Crystal record: BaZn2Al2 (P4/mmm)

This crystal was derived from SrZn2Al2 (P4/mmm) by replacing Sr by Ba.

How was it computed?
r2SCAN: meta-GGA DFT (our DFT code), gave the structure
HSE06: hybrid DFT (our DFT code), relaxed for itself

Computing times, on virtual CPUs of a shared AMD EPYC server
Method | k-points | One run
r2SCAN (our DFT code) | 9×9×7 | 31 s on 1 CPU
rSCAN (Quantum ESPRESSO) | 9×9×7 | not given
HSE06 (our DFT code) | 7×7×6 | 44 s on 2 CPUs
One run is the wall time to compute the 5-atom cell from scratch, at fixed geometry with those k-points, plus any analysis of its bands, orbitals and charges, which differs between methods.

The plasma energy is the unscreened one, from the bands' slopes on the Fermi surface, which was sampled on a fine grid of its own, and not on the k-mesh. It is not the plasmon's energy, which is shifted by transitions between bands. Among metals that have been measured, Drude fits to optical data mostly come within 10% of such values for simple and noble metals. They are up to about 40% lower for transition metals and their compounds, and lower still for strongly correlated ones. The mean over directions is a root mean square. The resistivity is only the part that phonons cause in a perfect, ordered crystal, by the Boltzmann equation with harmonic phonons and no thermal expansion. In tests, half of 74 compounds measured 1.1 to 2 times r2SCAN's value, or 1.2 to 2.1 times PBEsol's, in part from their defects. A quarter measured more, carbides often several times as much, and a few about a third less than was computed. The mean over directions is the inverse of the mean conductivity, and is near a polycrystal's value. HSE06 tends to make a metal's bands too wide and its moments too large, so a GGA is often nearer to measurement.

Where are the atoms?
data_BaZn2Al2
_symmetry_space_group_name_H-M 'P4/mmm'
_symmetry_Int_Tables_number 123
_cell_length_a 4.294
_cell_length_b 4.294
_cell_length_c 6.02
_cell_angle_alpha 90
_cell_angle_beta 90
_cell_angle_gamma 90
loop_
_atom_site_label
_atom_site_fract_x
_atom_site_fract_y
_atom_site_fract_z
Al1 0 0.5 0.5
Zn1 0.5 0.5 0.2331
Ba1 0 0 0

What is known of its stability?
At 0 K, r2SCAN finds no imaginary vibration in a supercell of 90 atoms.

What does the calculation predict?
Method | Formation energy (eV/atom) | Volume per atom (Å³) | Resistivity from phonons at 300 K (mean over directions), in μΩ cm | Drude plasma energy (mean over directions), in eV
r2SCAN | −0.239 | 22.20 | 23.7 | 5.24
HSE06 | −0.212 | 22.58 | n/a | n/a

It has no band gap in r2SCAN. It has none in HSE06 either.